Relaxed structures: Si2SnGe

One point defect at a time was put into Si2SnGe: Ge-on-Si antisite; Ge vacancy; Li interstitial. The perfect cell has 32 atoms. Its lattice was held, and the atoms relaxed.

A neutral Ge-on-Si antisite in Si2SnGe (P-4m2), 32-atom cell, relaxed in PBE:
{"group": "Fmm2", "cell": {"a": 16.487, "b": 16.487, "c": 11.712}, "sites": [["Ge", "4a", 0, 0, 0.5088], ["Ge", "8d", 0.1246, 0, 0.1249], ["Ge", "8d", 0.1273, 0, 0.6271], ["Ge", "16e", 0.1252, 0.2499, 0.6247], ["Si", "4a", 0, 0, 0.0091], ["Si", "8b", 0.25, 0.25, 0.0092], ["Si", "8c", 0, 0.2495, 0.0092], ["Si", "8d", 0.2493, 0, 0.0093], ["Si", "16e", 0.1253, 0.1252, 0.2402], ["Si", "16e", 0.1254, 0.1253, 0.7414], ["Sn", "8c", 0, 0.1247, 0.8749], ["Sn", "8c", 0, 0.127, 0.373], ["Sn", "16e", 0.2498, 0.1251, 0.3754]]}

A neutral Ge vacancy in Si2SnGe (P-4m2), 32-atom cell, relaxed in PBE:
{"group": "I-42m", "cell": {"a": 11.658, "c": 11.712}, "sites": [["Ge", "2a", 0, 0, 0], ["Ge", "4c", 0, 0.5, 0], ["Ge", "8i", 0.25, 0.25, 0.5016], ["Si", "8i", 0.1099, 0.1099, 0.5814], ["Si", "8i", 0.1239, 0.1239, 0.1205], ["Si", "16j", 0.1246, 0.3712, 0.8817], ["Sn", "16j", 0.0048, 0.2422, 0.7389]]}

A neutral Li interstitial in Si2SnGe (P-4m2), 32-atom cell, relaxed in PBE:
{"group": "I-42m", "cell": {"a": 11.658, "c": 11.712}, "sites": [["Ge", "4d", 0, 0.5, 0.25], ["Ge", "4e", 0, 0, 0.2495], ["Ge", "8i", 0.2481, 0.2481, 0.7486], ["Li", "2b", 0, 0, 0.5], ["Si", "8i", 0.1247, 0.1247, 0.8656], ["Si", "8i", 0.1274, 0.1274, 0.3639], ["Si", "16j", 0.1239, 0.3744, 0.1351], ["Sn", "8f", 0, 0.2495, 0], ["Sn", "8g", 0, 0.2536, 0.5]]}
